Relaxed structures: CaPbNb2O6

A uniaxial stress strained CaPbNb2O6 along [100]. Positive strain is tensile. Indices refer to the conventional cell of the ordered crystal (Amm2). On the tetragonal axes of the simpler crystal in which Ca and Pb aren't told apart, [100] is of the type <001>. The atoms and the rest of the lattice relaxed, so that the only stress is the imposed one.

CaPbNb2O6 (Amm2), -1.5% uniaxial strain along [100], relaxed in PBEsol (Quantum ESPRESSO) (doubtful):
{"group": "Amm2", "cell": {"a": 3.977, "b": 7.967, "c": 7.98}, "sites": [["Ca", "2a", 0, 0, 0.0047], ["Nb", "4e", 0.5, 0.2499, 0.2595], ["O", "2b", 0.5, 0, 0.2997], ["O", "2b", 0.5, 0, 0.7205], ["O", "4d", 0, 0.2495, 0.7602], ["O", "4e", 0.5, 0.1975, 0.0096], ["Pb", "2a", 0, 0, 0.5084]]}

CaPbNb2O6 (Amm2), -3% uniaxial strain along [100], relaxed in PBEsol (Quantum ESPRESSO):
{"group": "Amm2", "cell": {"a": 3.916, "b": 8.005, "c": 8.017}, "sites": [["Ca", "2a", 0, 0, 0.0021], ["Nb", "4e", 0.5, 0.2498, 0.2596], ["O", "2b", 0.5, 0, 0.297], ["O", "2b", 0.5, 0, 0.7244], ["O", "4d", 0, 0.2492, 0.7607], ["O", "4e", 0.5, 0.1998, 0.0098], ["Pb", "2a", 0, 0, 0.5082]]}

CaPbNb2O6 (Amm2), -4.5% uniaxial strain along [100], relaxed in PBEsol (Quantum ESPRESSO) (doubtful):
{"group": "Amm2", "cell": {"a": 3.856, "b": 8.045, "c": 8.054}, "sites": [["Ca", "2a", 0, 0, 0.9964], ["Nb", "4e", 0.5, 0.2495, 0.2598], ["O", "2b", 0.5, 0, 0.2946], ["O", "2b", 0.5, 0, 0.729], ["O", "4d", 0, 0.2484, 0.7619], ["O", "4e", 0.5, 0.202, 0.0103], ["Pb", "2a", 0, 0, 0.508]]}

CaPbNb2O6 (Amm2), -4.5% uniaxial strain along [100], other dimensions held, relaxed in PBEsol (Quantum ESPRESSO):
{"group": "Amm2", "cell": {"a": 3.856, "b": 7.928, "c": 7.943}, "sites": [["Ca", "2a", 0, 0, 0.0087], ["Nb", "4e", 0.5, 0.25, 0.2592], ["O", "2b", 0.5, 0, 0.2969], ["O", "2b", 0.5, 0, 0.7217], ["O", "4d", 0, 0.2499, 0.7593], ["O", "4e", 0.5, 0.1971, 0.0092], ["Pb", "2a", 0, 0, 0.5091]]}
